Relaxed structures: TaWSi4

In TaWSi4, one Ta atom in 6 was replaced by Ti or Zr. All runs used one cell of 36 atoms, in which the atoms and the lattice relaxed.

TaWSi4 (C2/m), relaxed in r2SCAN+rVV10 (VASP):
{"group": "C2/m", "cell": {"a": 8.585, "b": 3.239, "c": 6.476, "beta": 112.06}, "sites": [["Si", "4i", 0.1664, 0.5, 0.3289], ["Si", "4i", 0.1666, 0.5, 0.837], ["Ta", "2c", 0, 0, 0.5], ["W", "2a", 0, 0, 0]]}

Ti substituting for Ta in TaWSi4 (C2/m), 1 in 6, relaxed in PBE (VASP):
{"group": "C2/m", "cell": {"a": 12.654, "b": 9.748, "c": 8.658, "beta": 107.35}, "sites": [["Si", "4i", 0.085, 0, 0.7544], ["Si", "4i", 0.0854, 0.5, 0.2517], ["Si", "4i", 0.1685, 0.5, 0.0017], ["Si", "4i", 0.1687, 0, 0.5025], ["Si", "8j", 0.085, 0.1653, 0.2501], ["Si", "8j", 0.0857, 0.3333, 0.752], ["Si", "8j", 0.1677, 0.1658, 0.0021], ["Si", "8j", 0.1683, 0.3327, 0.5011], ["Ta", "2d", 0, 0.5, 0.5], ["Ta", "4g", 0, 0.3326, 0], ["Ta", "4h", 0, 0.166, 0.5], ["Ti", "2a", 0, 0, 0], ["W", "4i", 0.2497, 0, 0.2499], ["W", "8j", 0.2497, 0.1665, 0.7499]]}

Zr substituting for Ta in TaWSi4 (C2/m), 1 in 6, relaxed in PBE (VASP):
{"group": "C2/m", "cell": {"a": 12.72, "b": 9.785, "c": 8.697, "beta": 107.36}, "sites": [["Si", "4i", 0.0856, 0.5, 0.2522], ["Si", "4i", 0.0868, 0, 0.7499], ["Si", "4i", 0.1679, 0, 0.5016], ["Si", "4i", 0.1687, 0.5, 0.0024], ["Si", "8j", 0.0859, 0.3334, 0.7517], ["Si", "8j", 0.0873, 0.1694, 0.2549], ["Si", "8j", 0.1685, 0.3335, 0.5021], ["Si", "8j", 0.1702, 0.1691, 0.0026], ["Ta", "2d", 0, 0.5, 0.5], ["Ta", "4g", 0, 0.3336, 0], ["Ta", "4h", 0, 0.1672, 0.5], ["W", "4i", 0.2497, 0, 0.2497], ["W", "8j", 0.2498, 0.1664, 0.749], ["Zr", "2a", 0, 0, 0]]}

Zr substituting for Ta in TaWSi4 (C2/m), 1 in 6, relaxed in r2SCAN+rVV10 (VASP):
{"group": "C2/m", "cell": {"a": 12.631, "b": 9.729, "c": 8.626, "beta": 107.26}, "sites": [["Si", "4i", 0.0857, 0.5, 0.2522], ["Si", "4i", 0.0871, 0, 0.7497], ["Si", "4i", 0.168, 0, 0.5016], ["Si", "4i", 0.1688, 0.5, 0.0026], ["Si", "8j", 0.086, 0.3334, 0.7517], ["Si", "8j", 0.0875, 0.1697, 0.2552], ["Si", "8j", 0.1686, 0.3336, 0.5023], ["Si", "8j", 0.1704, 0.1694, 0.0027], ["Ta", "2d", 0, 0.5, 0.5], ["Ta", "4g", 0, 0.3336, 0], ["Ta", "4h", 0, 0.1672, 0.5], ["W", "4i", 0.2495, 0, 0.2495], ["W", "8j", 0.2498, 0.1664, 0.7489], ["Zr", "2a", 0, 0, 0]]}
